Tetragonal Ta2RhSi2 from first principles

This crystal was built from Ti2RhSi2 (P4/mbm) by replacing Ti by Ta.

We optimised the atoms and lattice with plane-wave r2SCAN in our DFT code, keeping the symmetry. For comparison we relaxed it with PBEsol (our DFT code).

Computing times, on virtual CPUs of a shared AMD EPYC server
Method | k-points | One run
r2SCAN (our DFT code) | 5×5×8 | 45 s on 1 CPU
PBEsol (our DFT code) | 5×5×8 | 26 s on 1 CPU
OFR2 (VASP) | 5×5×8 | not given
r2SCAN+D3(BJ)-ATM (our DFT code) | 5×5×8 | 34 s on 1 CPU
HSE06 (our DFT code) | 5×5×8 | 54 s on 4 CPUs
HISS (our DFT code) | 5×5×8 | 56 s on 4 CPUs
PBEsol+DMFT (w2dynamics) | 10×6×6 | not given
One run is the wall time to compute the 10-atom cell from scratch, at fixed geometry with those k-points, plus any analysis of its bands, orbitals and charges, which differs between methods. DMFT's k-points and times are for primitive cells, which can have fewer atoms, and one run covers its bands and all the iterations of its loop.

The resistivity is only the part that phonons cause in a perfect, ordered crystal, by the Boltzmann equation with harmonic phonons and no thermal expansion. In tests, half of 74 compounds measured 1.1 to 2 times r2SCAN's value, or 1.2 to 2.1 times PBEsol's, in part from their defects. A quarter measured more, carbides often several times as much, and a few about a third less than was computed. Spin-orbit coupling is left out, and can matter with Ta: in tests with Ta, W, Re, Ir and Pt, leaving it out put the resistivity 4 to 36% low. With a mean free path under about 3 nm a real metal's resistivity begins to saturate. That is left out, and may be why PBEsol puts titanium's and vanadium's about 25% high. Vanadium's is 60% high in r2SCAN, which makes its coupling too strong. The mean over directions is the inverse of the mean conductivity, and is near a polycrystal's value.

Tetragonal, P4/mbm (No. 127), with a = 6.247 Å, c = 3.779 Å
Si 4h (0.132, 0.368, 1/2)
Ta 4g (0.330, 0.170, 0)
Rh 2b (0, 0, 1/2)

At 0 K, r2SCAN finds no imaginary vibration in a supercell of 120 atoms, though the machine-learned potential PET-OMat-S finds a vibration that is very soft or unstable.

Formation energy (eV/atom): r2SCAN gives −0.635, PBEsol gives −0.663
Volume per atom (Å³): r2SCAN gives 14.75, PBEsol gives 14.62
Resistivity from phonons at 300 K (mean over directions), in μΩ cm: r2SCAN gives 90.2, PBEsol gives 83.5
Bulk modulus (GPa): PBEsol gives 233

It has no band gap in r2SCAN, and the states at the Fermi level are mainly Ta d. It has none in HSE06 or HISS either. Dynamical mean-field theory (PBEsol+DMFT in w2dynamics; U = 4.5 eV and J = 0.67 eV on Rh d) describes the paramagnet at 600 K. Such results depend on U and J. The paramagnet is a Fermi liquid. It has a mass enhancement of 1.0 and no large unscreened d moment.